Relaxed structures: Sr2ZrPbO6

In Sr2ZrPbO6, every Pb atom was replaced by Nb, Sn or Hf. Each began in the structure of Sr2ZrPbO6, and the atoms and the lattice relaxed within its symmetry.

Sr2ZrNbO6 (P4/mmm), unstable to distortion according to a learned potential, relaxed in PBEsol (VASP):
{"group": "P4/mmm", "cell": {"a": 4.074, "c": 8.164}, "sites": [["Nb", "1b", 0, 0, 0.5], ["O", "2e", 0, 0.5, 0.5], ["O", "2f", 0, 0.5, 0], ["O", "2g", 0, 0, 0.2553], ["Sr", "2h", 0.5, 0.5, 0.2517], ["Zr", "1a", 0, 0, 0]]}

Sr2ZrHfO6 (Pmm2), unstable to distortion according to a learned potential, relaxed in PBEsol (VASP):
{"group": "Pmm2", "cell": {"a": 4.105, "b": 8.216, "c": 4.144}, "sites": [["Hf", "1b", 0, 0.5, 0.9174], ["O", "1a", 0, 0, 0.4341], ["O", "1b", 0, 0.5, 0.4305], ["O", "1c", 0.5, 0, 0.9629], ["O", "1d", 0.5, 0.5, 0.9472], ["O", "2g", 0, 0.2517, 0.9539], ["Sr", "2h", 0.5, 0.2517, 0.3804], ["Zr", "1a", 0, 0, 0.9193]]}

Sr2ZrNbO6 (Pmm2), held on the lattice of Sr2ZrPbO6, relaxed in PBEsol (VASP):
{"group": "Pmm2", "cell": {"a": 4.154, "b": 8.324, "c": 4.261}, "sites": [["Nb", "1b", 0, 0.5, 0.9225], ["O", "1a", 0, 0, 0.4438], ["O", "1b", 0, 0.5, 0.4341], ["O", "1c", 0.5, 0, 0.9793], ["O", "1d", 0.5, 0.5, 0.9346], ["O", "2g", 0, 0.2563, 0.9469], ["Sr", "2h", 0.5, 0.2543, 0.3725], ["Zr", "1a", 0, 0, 0.927]]}
